Trigonal CaMgPBr from first principles

The starting structure is that of MgS (Fm-3m), with half of the Mg replaced by Ca and S replaced by equal parts of P and Br in one ordered arrangement.

How was it computed?
We optimised the atoms and lattice with plane-wave PBE+D3(BJ) in GPAW, keeping the symmetry. We then ran the hybrid PBE0@PBE (GPAW) and GLLB-SC (GPAW) on the result. For comparison we relaxed it with the machine-learned potential MACE-MPA-0+D3(BJ).

Computing times, on virtual CPUs of a shared server
Method | k-points | One run
PBE+D3(BJ) (GPAW) | 8×8×8 | 1.9 min on 2 CPUs
GLLB-SC (GPAW) | 8×8×8 | 3 min on 2 CPUs
PBE0@PBE (GPAW) | 5×5×5 | 5.9 min on 2 CPUs
MACE-MPA-0+D3(BJ) | n/a | under 1 s on 1 CPU
One run is the wall time to compute the 4-atom cell from scratch, at fixed geometry with those k-points, plus any analysis of its bands, orbitals and charges, which differs between methods.

A machine-learned potential finds that this structure, once disturbed, distorts and gains at least 49 meV per atom. The formation energy's elemental references include the Br2 molecule and orthorhombic P.

What does the calculation predict?
Property | Method and value
Band gap (eV) | PBE+D3(BJ) gives 1.89, PBE0@PBE gives 3.45, GLLB-SC gives 3.55
Formation energy (eV/atom) | PBE+D3(BJ) gives −1.395, MACE-MPA-0+D3(BJ) gives −1.417
Volume per atom (Å³) | PBE+D3(BJ) gives 23.76, MACE-MPA-0+D3(BJ) gives 23.83
Harmonic-mean electron mass (m_e) | GLLB-SC gives 0.473
Harmonic-mean hole mass (m_e) | GLLB-SC gives 0.63

In PBE+D3(BJ) the gap is indirect; the valence edge is mainly P p; the conduction edge is mainly Ca d.

What is known of its stability?
At 0 K, MACE-MPA-0+D3(BJ) finds almost no stiffness against one strain.

Where are the atoms?
Trigonal, R3m (No. 160, hexagonal axes), with a = 4.050 Å, c = 20.072 Å
Mg 3a (0, 0, 0.0253)
P 3a (0, 0, 0.7406)
Ca 3a (0, 0, 0.4861)
Br 3a (0, 0, 0.2480)